Computed properties of MgCd5ZnTe7 (R3m)

The starting structure is that of CdTe (F-43m), with 1/7 of the Cd replaced by Mg and 1/7 of the Cd replaced by Zn in one ordered arrangement.

The geometry is from r2SCAN (VASP, 450 eV cutoff) under symmetry constraints. Single-point runs followed with the hybrid HSE06 (VASP). Values from PBEsol (VASP) follow a separate relaxation.

Computing times, on virtual CPUs of a shared Intel Xeon server
Method | k-points | One run
r2SCAN (VASP) | 6×6×6 | 4.9 min on 16 CPUs
PBEsol (VASP) | 6×6×6 | 2.4 min on 4 CPUs
HSE06 (VASP) | 4×4×4 | 44 min on 16 CPUs
One run is the wall time to compute the 14-atom cell from scratch, at fixed geometry with those k-points, plus any analysis of its bands, orbitals and charges, which differs between methods.

Spin-orbit coupling is left out of the properties listed below, though the crystal holds Te.

data_MgCd5ZnTe7
_symmetry_space_group_name_H-M 'R3m'
_symmetry_Int_Tables_number 160
_cell_length_a 4.581
_cell_length_b 4.581
_cell_length_c 78.722
_cell_angle_alpha 90
_cell_angle_beta 90
_cell_angle_gamma 120
loop_
_atom_site_label
_atom_site_fract_x
_atom_site_fract_y
_atom_site_fract_z
Mg1 0 0 0.8566
Zn1 0 0 0.7142
Cd1 0 0 0.0019
Cd2 0 0 0.4271
Cd3 0 0 0.1424
Cd4 0 0 0.5715
Cd5 0 0 0.2866
Te1 0 0 0.038
Te2 0 0 0.7479
Te3 0 0 0.4631
Te4 0 0 0.1785
Te5 0 0 0.8921
Te6 0 0 0.6074
Te7 0 0 0.3226

At 0 K, the machine-learned potential PET-OMAD-S finds no imaginary vibration in a supercell of 56 atoms.

Property | Method and value
Band gap (eV) | r2SCAN gives 1.26, HSE06 gives 1.65, PBEsol gives 0.76
Formation energy (eV/atom) | r2SCAN gives −0.624, PBEsol gives −0.434
Volume per atom (Å³) | r2SCAN gives 34.06, PBEsol gives 33.19
Harmonic-mean electron mass (m_e) | r2SCAN gives 0.115, PBEsol gives 0.076

In r2SCAN the gap is direct; the valence edge is mainly Te p; the conduction edge is mainly Te s, Zn s and Cd s.